Relaxed structures: Ge5Si3

One point defect at a time was put into Ge5Si3: Si vacancy (next to 2 Ge and 2 Si); Si-on-Ge antisite (site 1 of 3). The perfect cell has 32 atoms. Its lattice was held, and the atoms relaxed.

A neutral Si vacancy (next to 2 Ge and 2 Si) in Ge5Si3 (P-4m2), 32-atom cell, relaxed in r2SCAN (VASP):
{"group": "Imm2", "cell": {"a": 7.89, "b": 7.89, "c": 22.297}, "sites": [["Ge", "2a", 0, 0, 0.0647], ["Ge", "2a", 0, 0, 0.5648], ["Ge", "2b", 0, 0.5, 0.0625], ["Ge", "2b", 0, 0.5, 0.5654], ["Ge", "4c", 0.2317, 0.5, 0.3625], ["Ge", "4c", 0.2474, 0.5, 0.129], ["Ge", "4c", 0.2476, 0, 0.1303], ["Ge", "4c", 0.2482, 0.5, 0.8732], ["Ge", "4d", 0, 0.2459, 0.9985], ["Ge", "4d", 0, 0.2504, 0.4999], ["Ge", "8e", 0.2477, 0.2585, 0.4336], ["Si", "2a", 0, 0, 0.3132], ["Si", "2a", 0, 0, 0.8097], ["Si", "2b", 0, 0.5, 0.8101], ["Si", "4d", 0, 0.2458, 0.2536], ["Si", "4d", 0, 0.2493, 0.7505], ["Si", "8e", 0.2468, 0.252, 0.1927]]}

A neutral Si vacancy (next to 2 Ge and 2 Si) in Ge5Si3 (P-4m2), 32-atom cell, relaxed in PBEsol (GPAW):
{"group": "Imm2", "cell": {"a": 7.907, "b": 7.907, "c": 22.324}, "sites": [["Ge", "2a", 0, 0, 0.0651], ["Ge", "2a", 0, 0, 0.5647], ["Ge", "2b", 0, 0.5, 0.0603], ["Ge", "2b", 0, 0.5, 0.568], ["Ge", "4c", 0.2163, 0.5, 0.3571], ["Ge", "4c", 0.2446, 0, 0.1325], ["Ge", "4c", 0.2461, 0.5, 0.1286], ["Ge", "4c", 0.2499, 0.5, 0.8731], ["Ge", "4d", 0, 0.2426, 0.9966], ["Ge", "4d", 0, 0.2527, 0.5003], ["Ge", "8e", 0.2451, 0.2629, 0.4322], ["Si", "2a", 0, 0, 0.3117], ["Si", "2a", 0, 0, 0.8109], ["Si", "2b", 0, 0.5, 0.8098], ["Si", "4d", 0, 0.2475, 0.7505], ["Si", "4d", 0, 0.2607, 0.2585], ["Si", "8e", 0.2435, 0.2547, 0.1942]]}

A neutral Si-on-Ge antisite (site 1 of 3) in Ge5Si3 (P-4m2), 32-atom cell, relaxed in r2SCAN (VASP):
32
Lattice="0 7.8897 0 -7.8897 0 0 3.9449 3.9449 11.1484" pbc="T T T"
Ge -1.972 3.948 1.437
Ge -5.917 3.953 1.421
Ge -5.917 7.881 1.421
Ge -1.972 7.886 1.437
Ge -5.917 1.972 2.854
Ge -1.972 1.972 2.87
Ge -5.917 5.917 2.871
Ge -1.972 5.917 2.884
Si -3.948 1.972 4.242
Si 0.003 1.972 4.242
Si -3.952 5.917 4.258
Si 0.007 5.917 4.258
Si -3.95 3.939 5.58
Si 0.006 3.939 5.58
Si -3.95 7.896 5.58
Si 0.006 7.896 5.58
Si -1.972 3.943 6.9
Si 1.972 3.919 6.924
Si -1.972 7.892 6.9
Si 1.972 7.916 6.924
Ge -1.972 5.917 8.278
Ge 1.972 5.917 8.281
Ge -1.972 9.862 8.278
Si 1.972 9.862 8.281
Ge -3.946 5.917 9.719
Ge 0.001 5.917 9.719
Ge -3.973 9.862 9.692
Ge 0.028 9.862 9.692
Ge 0.006 7.897 11.142
Ge 3.939 7.897 11.142
Ge 0.006 11.827 11.142
Ge 3.939 11.827 11.142

A neutral Si-on-Ge antisite (site 1 of 3) in Ge5Si3 (P-4m2), 32-atom cell, relaxed in PBEsol (GPAW):
32
Lattice="0 7.9071 0 -7.9071 0 0 3.9536 3.9536 11.1621" pbc="T T T"
Ge -5.93 3.962 1.424
Ge -1.977 3.958 1.44
Ge -5.93 7.899 1.424
Ge -1.977 7.903 1.44
Ge -5.93 1.977 2.86
Ge -1.977 1.977 2.875
Ge -5.93 5.93 2.877
Ge -1.977 5.93 2.891
Si -3.957 1.977 4.252
Si 0.003 1.977 4.252
Si -3.961 5.93 4.269
Si 0.007 5.93 4.269
Si -3.96 3.947 5.588
Si 0.006 3.947 5.588
Si -3.96 7.913 5.588
Si 0.006 7.913 5.588
Si 1.977 3.926 6.929
Si -1.977 3.951 6.903
Si -1.977 7.909 6.903
Si 1.977 7.935 6.929
Ge -1.977 5.93 8.286
Ge 1.977 5.93 8.289
Ge -1.977 9.884 8.286
Si 1.977 9.884 8.285
Ge -3.954 5.93 9.73
Ge 0.001 5.93 9.73
Ge -3.982 9.884 9.702
Ge 0.028 9.884 9.702
Ge 0.006 7.915 11.155
Ge 3.947 7.915 11.155
Ge 0.006 11.853 11.155
Ge 3.947 11.853 11.155
